Relaxed structures: Sr2Rh

The outermost plane of Sr on both faces of a (111) film of Sr2Rh was replaced by Na, Ca or La. The film has 6 atoms in its cell. They relaxed, at the in-plane lattice that an earlier step gave it.

A (111) film of Sr2Rh, about 8 Å thick, relaxed in PBEsol (our DFT code):
6
Lattice="5.0862 0 0 -2.5431 4.4048 0 0 0 19.2378" pbc="T T F"
Sr 0 0 6.384
Rh 2.543 1.468 7.539
Sr 0 2.937 8.613
Sr 2.543 1.468 10.624
Rh 0 2.937 11.698
Sr 0 0 12.854

A (111) film of Sr2Rh, about 8 Å thick, relaxed in WC (Quantum ESPRESSO):
6
Lattice="5.0862 0 0 -2.5431 4.4048 0 0 0 19.2378" pbc="T T F"
Sr 0 0 6.382
Rh 2.543 1.468 7.542
Sr 0 2.937 8.611
Sr 2.543 1.468 10.627
Rh 0 2.937 11.696
Sr 0 0 12.856

A (111) film of Sr2Rh, about 8 Å thick, relaxed in r2SCAN (VASP):
6
Lattice="5.0862 0 0 -2.5431 4.4048 0 0 0 19.2378" pbc="T T F"
Sr 0 0 6.21
Rh 2.543 1.468 7.456
Sr 0 2.937 8.549
Sr 2.543 1.468 10.688
Rh 0 2.937 11.781
Sr 0 0 13.027

A (111) film of Sr2Rh, about 8 Å thick, relaxed in MS-B86bl (VASP):
6
Lattice="5.0862 0 0 -2.5431 4.4048 0 0 0 19.2378" pbc="T T F"
Sr 0 0 6.094
Rh 2.543 1.468 7.371
Sr 0 2.937 8.508
Sr 2.543 1.468 10.73
Rh 0 2.937 11.866
Sr 0 0 13.144

A (111) film of Sr2Rh, about 8 Å thick, with Na for the outermost Sr, relaxed in PBEsol (our DFT code):
6
Lattice="5.0862 0 0 -2.5431 4.4048 0 0 0 19.4698" pbc="T T F"
Na 0 0 6.753
Rh 2.543 1.468 7.91
Sr 0 2.937 8.663
Sr 2.543 1.468 10.807
Rh 0 2.937 11.56
Na 0 0 12.717

A (111) film of Sr2Rh, about 8 Å thick, with Na for the outermost Sr, relaxed in WC (Quantum ESPRESSO):
6
Lattice="5.0862 0 0 -2.5431 4.4048 0 0 0 19.4698" pbc="T T F"
Na 0 0 6.729
Rh 2.543 1.468 7.908
Sr 0 2.937 8.659
Sr 2.543 1.468 10.811
Rh 0 2.937 11.561
Na 0 0 12.74

A (111) film of Sr2Rh, about 8 Å thick, with Na for the outermost Sr, relaxed in r2SCAN (VASP):
6
Lattice="5.0862 0 0 -2.5431 4.4048 0 0 0 19.4698" pbc="T T F"
Na 0 0 6.66
Rh 2.543 1.468 7.843
Sr 0 2.937 8.623
Sr 2.543 1.468 10.847
Rh 0 2.937 11.627
Na 0 0 12.81

A (111) film of Sr2Rh, about 8 Å thick, with Na for the outermost Sr, relaxed in MS-B86bl (VASP):
6
Lattice="5.0862 0 0 -2.5431 4.4048 0 0 0 19.4698" pbc="T T F"
Na 0 0 6.538
Rh 2.543 1.468 7.765
Sr 0 2.937 8.599
Sr 2.543 1.468 10.871
Rh 0 2.937 11.705
Na 0 0 12.932

A (111) film of Sr2Rh, about 8 Å thick, with Ca for the outermost Sr, relaxed in PBEsol (our DFT code):
6
Lattice="5.0862 0 0 -2.5431 4.4048 0 0 0 19.4698" pbc="T T F"
Ca 0 0 6.751
Rh 2.543 1.468 7.671
Sr 0 2.937 8.754
Sr 2.543 1.468 10.716
Rh 0 2.937 11.798
Ca 0 0 12.719

A (111) film of Sr2Rh, about 8 Å thick, with Ca for the outermost Sr, relaxed in WC (Quantum ESPRESSO):
6
Lattice="5.0862 0 0 -2.5431 4.4048 0 0 0 19.4698" pbc="T T F"
Ca 0 0 6.748
Rh 2.543 1.468 7.673
Sr 0 2.937 8.751
Sr 2.543 1.468 10.718
Rh 0 2.937 11.797
Ca 0 0 12.722

A (111) film of Sr2Rh, about 8 Å thick, with Ca for the outermost Sr, relaxed in r2SCAN (VASP):
6
Lattice="5.0862 0 0 -2.5431 4.4048 0 0 0 19.4698" pbc="T T F"
Ca 0 0 6.601
Rh 2.543 1.468 7.594
Sr 0 2.937 8.7
Sr 2.543 1.468 10.769
Rh 0 2.937 11.876
Ca 0 0 12.869

A (111) film of Sr2Rh, about 8 Å thick, with Ca for the outermost Sr, relaxed in MS-B86bl (VASP):
6
Lattice="5.0862 0 0 -2.5431 4.4048 0 0 0 19.4698" pbc="T T F"
Ca 0 0 6.459
Rh 2.543 1.468 7.495
Sr 0 2.937 8.655
Sr 2.543 1.468 10.815
Rh 0 2.937 11.974
Ca 0 0 13.01

A (111) film of Sr2Rh, about 8 Å thick, with La for the outermost Sr, relaxed in PBEsol (our DFT code):
6
Lattice="5.0862 0 0 -2.5431 4.4048 0 0 0 19.4698" pbc="T T F"
La 0 0 6.655
Rh 2.543 1.468 7.469
Sr 0 2.937 8.79
Sr 2.543 1.468 10.68
Rh 0 2.937 12.001
La 0 0 12.814

A (111) film of Sr2Rh, about 8 Å thick, with La for the outermost Sr, relaxed in WC (Quantum ESPRESSO):
6
Lattice="5.0862 0 0 -2.5431 4.4048 0 0 0 19.4698" pbc="T T F"
La 0 0 6.649
Rh 2.543 1.468 7.469
Sr 0 2.937 8.785
Sr 2.543 1.468 10.684
Rh 0 2.937 12.001
La 0 0 12.82

A (111) film of Sr2Rh, about 8 Å thick, with La for the outermost Sr, relaxed in r2SCAN (VASP):
6
Lattice="5.0862 0 0 -2.5431 4.4048 0 0 0 19.4698" pbc="T T F"
La 0 0 6.504
Rh 2.543 1.468 7.38
Sr 0 2.937 8.736
Sr 2.543 1.468 10.734
Rh 0 2.937 12.09
La 0 0 12.966

A (111) film of Sr2Rh, about 8 Å thick, with La for the outermost Sr, relaxed in MS-B86bl (VASP):
6
Lattice="5.0862 0 0 -2.5431 4.4048 0 0 0 19.4698" pbc="T T F"
La 0 0 6.415
Rh 2.543 1.468 7.3
Sr 0 2.937 8.691
Sr 2.543 1.468 10.779
Rh 0 2.937 12.169
La 0 0 13.055
